Relaxed structures: MoP2

In MoP2, one Mo atom in 12 was replaced by Ce or Lu. All runs used one cell of 36 atoms, in which the atoms and the lattice relaxed.

MoP2 (Cmc21), relaxed in r2SCAN+SOC:
{"group": "Cmc2_1", "cell": {"a": 3.162, "b": 11.2, "c": 4.999}, "sites": [["Mo", "4a", 0, 0.0935, 0.4999], ["P", "4a", 0, 0.2995, 0.3032], ["P", "4a", 0, 0.431, 0.6191]]}

Ce substituting for Mo in MoP2 (Cmc21), 1 in 12, relaxed in r2SCAN:
36
Lattice="-4.8432 -5.6642 -5.0473 4.8432 5.6447 -5.0254 4.8432 -5.6447 5.0254" pbc="T T T"
P 1.614 -0.741 -8.136
P -1.599 -2.27 -6.564
P 1.614 -2.174 -6.536
P 3.225 3.41 -6.534
P -3.229 -4.894 -5.647
P -0.115 -4.913 -5.609
P 3.344 -4.913 -5.609
P 1.614 0.803 -5.64
Mo 0.031 -1.052 -5.048
Mo 3.198 -1.052 -5.048
Mo 4.844 4.597 -5.008
P 4.634 2.325 -4.1
P 0.002 -3.417 -4.043
P 3.227 -3.417 -4.043
P 4.681 -0.91 -3.201
P -0.007 -6.424 -3.109
P 3.236 -6.424 -3.109
P 1.614 -0.797 -3.115
Ce 6.458 0.98 -2.647
Mo -1.621 -4.588 -2.508
Mo 1.614 -4.599 -2.515
Mo 4.849 -4.588 -2.508
Mo 3.154 1.035 -2.514
P -0.016 -7.914 -1.538
P 1.614 -2.267 -1.512
P 4.847 -2.235 -1.508
P 0.038 -4.886 -0.571
P 3.191 -4.886 -0.571
Mo 1.614 -6.756 -0.044
Mo 3.228 -1.048 0.018
Mo 6.458 -1.029 0.052
P 3.438 -3.32 0.926
P 1.614 -9.077 0.97
P 6.458 -3.368 0.973
P 3.391 -6.555 1.825
Mo 4.918 -4.609 2.511

Ce substituting for Mo in MoP2 (Cmc21), 1 in 12, relaxed in PBEsol:
36
Lattice="-4.7768 -5.6318 -4.9947 4.7768 5.6133 -4.9741 4.7768 -5.6133 4.9741" pbc="T T T"
P 1.592 -0.75 -8.05
P -1.576 -2.291 -6.491
P 1.592 -2.215 -6.465
P 3.179 3.354 -6.447
P -3.185 -4.853 -5.586
P -0.092 -4.864 -5.568
P 3.277 -4.864 -5.568
P 1.592 0.804 -5.577
Mo 0.029 -1.047 -5.009
Mo 3.155 -1.047 -5.009
Mo 4.773 4.583 -4.964
P 0.002 -3.367 -3.998
P 3.182 -3.367 -3.998
P 4.566 2.355 -4.041
P 4.609 -0.927 -3.161
P -0.006 -6.394 -3.076
P 3.191 -6.394 -3.076
P 1.592 -0.805 -3.088
Ce 6.369 0.958 -2.661
Mo -1.595 -4.562 -2.481
Mo 1.592 -4.571 -2.494
Mo 4.779 -4.562 -2.481
Mo 3.114 1.031 -2.495
P -0.016 -7.905 -1.517
P 1.592 -2.28 -1.484
P 4.782 -2.26 -1.473
P 0.042 -4.848 -0.56
P 3.143 -4.848 -0.56
Mo 1.592 -6.716 -0.047
Mo 3.188 -1.03 0.01
Mo 6.369 -1.017 0.042
P 3.395 -3.258 0.933
P 1.592 -8.995 0.972
P 6.369 -3.316 0.971
P 3.352 -6.54 1.813
Mo 4.847 -4.583 2.479

Lu substituting for Mo in MoP2 (Cmc21), 1 in 12, relaxed in r2SCAN:
36
Lattice="-4.8055 -5.6427 -5.0283 4.8055 5.63 -5.014 4.8055 -5.63 5.014" pbc="T T T"
P 1.602 -0.759 -8.098
P -1.589 -2.262 -6.549
P 1.602 -2.226 -6.516
P 3.201 3.398 -6.525
P -3.204 -4.866 -5.633
P -0.077 -4.894 -5.604
P 3.281 -4.894 -5.604
P 1.602 0.803 -5.621
Mo 0.021 -1.046 -5.031
Mo 3.182 -1.046 -5.031
Mo 4.805 4.588 -4.999
P 4.702 2.307 -4.062
P 0 -3.399 -4.039
P 3.203 -3.399 -4.039
P 4.673 -0.877 -3.186
P -0.005 -6.406 -3.1
P 3.208 -6.406 -3.1
P 1.602 -0.788 -3.106
Lu 6.407 0.984 -2.581
Mo -1.607 -4.576 -2.501
Mo 1.602 -4.583 -2.508
Mo 4.811 -4.576 -2.501
Mo 3.161 1.04 -2.515
P -0.013 -7.892 -1.535
P 1.602 -2.259 -1.509
P 4.808 -2.232 -1.511
P 0.041 -4.855 -0.572
P 3.163 -4.855 -0.572
Mo 1.602 -6.715 -0.019
Mo 3.204 -1.042 0.015
Mo 6.407 -1.035 0.039
P 1.602 -9.035 0.976
P 6.407 -3.357 0.972
P 3.307 -3.323 0.952
P 3.336 -6.507 1.828
Mo 4.848 -4.59 2.499

Lu substituting for Mo in MoP2 (Cmc21), 1 in 12, relaxed in PBEsol:
36
Lattice="-4.7401 -5.612 -4.9754 4.7401 5.6008 -4.9628 4.7401 -5.6008 4.9628" pbc="T T T"
P 1.58 -0.763 -8.015
P -1.568 -2.284 -6.475
P 1.58 -2.26 -6.451
P 3.158 3.346 -6.443
P -3.16 -4.828 -5.573
P -0.066 -4.849 -5.555
P 3.226 -4.849 -5.555
P 1.58 0.807 -5.56
Mo 0.02 -1.041 -4.993
Mo 3.14 -1.041 -4.993
Mo 4.739 4.573 -4.955
P 0.001 -3.349 -3.993
P 3.159 -3.349 -3.993
P 4.643 2.33 -4.003
P -0.005 -6.379 -3.066
P 3.165 -6.379 -3.066
P 4.606 -0.886 -3.147
P 1.58 -0.798 -3.08
Lu 6.32 0.958 -2.576
Mo 1.58 -4.558 -2.487
Mo -1.582 -4.549 -2.477
Mo 4.742 -4.549 -2.477
Mo 3.12 1.034 -2.497
P -0.012 -7.884 -1.513
P 1.58 -2.276 -1.483
P 4.742 -2.255 -1.481
P 0.042 -4.818 -0.561
P 3.119 -4.818 -0.561
Mo 1.58 -6.676 -0.021
Mo 3.161 -1.028 0.008
Mo 6.32 -1.023 0.029
P 1.58 -8.956 0.974
P 3.257 -3.271 0.96
P 6.32 -3.306 0.97
P 3.295 -6.487 1.816
Mo 4.78 -4.567 2.466

Lu substituting for Mo in MoP2 (Cmc21), 1 in 12, relaxed in r2SCAN+SOC:
36
Lattice="-4.8046 -5.6427 -5.0278 4.8046 5.6303 -5.0138 4.8046 -5.6303 5.0138" pbc="T T T"
P 1.602 -0.759 -8.098
P -1.589 -2.262 -6.549
P 1.602 -2.227 -6.516
P 3.2 3.397 -6.525
P -3.203 -4.866 -5.632
P -0.076 -4.893 -5.604
P 3.279 -4.893 -5.604
P 1.602 0.803 -5.62
Mo 0.021 -1.047 -5.03
Mo 3.182 -1.047 -5.03
Mo 4.803 4.588 -4.999
P 4.703 2.307 -4.061
P 0 -3.399 -4.039
P 3.203 -3.399 -4.039
P 4.674 -0.876 -3.185
P -0.004 -6.406 -3.1
P 3.207 -6.406 -3.1
P 1.602 -0.788 -3.106
Lu 6.406 0.985 -2.58
Mo -1.607 -4.576 -2.5
Mo 1.602 -4.582 -2.508
Mo 4.81 -4.576 -2.5
Mo 3.161 1.04 -2.515
P -0.012 -7.892 -1.535
P 1.602 -2.259 -1.509
P 4.807 -2.233 -1.512
P 0.042 -4.855 -0.572
P 3.161 -4.855 -0.572
Mo 1.602 -6.716 -0.018
Mo 3.204 -1.042 0.015
Mo 6.406 -1.036 0.038
P 1.602 -9.036 0.976
P 6.406 -3.358 0.972
P 3.304 -3.323 0.953
P 3.334 -6.506 1.829
Mo 4.847 -4.59 2.499
